Computed properties of La8Al2Sb2Se3S (C2/m)

La8Al2Sb2Se3S was built from La4BiSbSe2 (P2/m) by replacing Bi by Al, then replacing 25% of the Se by S in an ordered pattern.

How was it computed?
The geometry is from r2SCAN (500 eV cutoff) under symmetry constraints. Values from the hybrid HSE06, PBEsol and the machine-learned potential MACE-MPA-0 follow a separate relaxation.

Computing times, on virtual CPUs of a shared AMD EPYC server
Method | k-points | One run
r2SCAN | 4×4×4 | 1.7 min on 2 CPUs
PBEsol | 4×4×4 | 2.1 min on 1 CPU
HSE12s | 4×4×4 | 84 s on 8 CPUs
HSE06 | 4×4×4 | 84 s on 8 CPUs
MACE-MPA-0 | n/a | under 1 s on 1 CPU
One run is the wall time to compute the 16-atom cell from scratch, at fixed geometry with those k-points, plus any analysis of its bands, orbitals and charges, which differs between methods.

The formation energy's elemental references include the S8 molecule. HSE06 tends to make a metal's bands too wide and its moments too large, so a GGA is often nearer to measurement. The density of states is a broadened average over interpolated bands, and can be 20% or more from the value at the Fermi level itself.

Where are the atoms?
The crystal is monoclinic (C2/m). Its primitive cell in fractional coordinates:
a, b, c = 8.739, 8.906, 8.899 Å; α, β, γ = 119.02°, 60.59°, 119.38°
S 0.5 0 0.5
Se 0 0 0.5
Se 0 0.5 0.5
Se 0.5 0.5 0.5
Sb 0 0.5 0
Sb 0.5 0.5 0
La 0.7467 0.2405 0.7412
La 0.2527 0.2405 0.7412
La 0.2533 0.7595 0.2588
La 0.7473 0.7595 0.2588
La 0.2556 0.7513 0.7401
La 0.7529 0.7484 0.7426
La 0.2471 0.2516 0.2574
La 0.7444 0.2487 0.2599
Al 0 0 0
Al 0.5 0 0

What does the calculation predict?
Method | Formation energy (eV/atom) | Volume per atom (Å³) | Bulk modulus (GPa) | Density of states within 0.4 eV of E_F (states/eV per atom)
r2SCAN | −1.551 | 31.11 | n/a | 0.50
HSE06 | −1.533 | 30.70 | n/a | 0.37
PBEsol | −1.329 | 29.53 | n/a | 0.60
MACE-MPA-0 | −1.336 | 30.88 | 54 | n/a

It has no band gap in r2SCAN, and the states at the Fermi level are mainly La d and Al p. It has none in HSE12s or HSE06 either.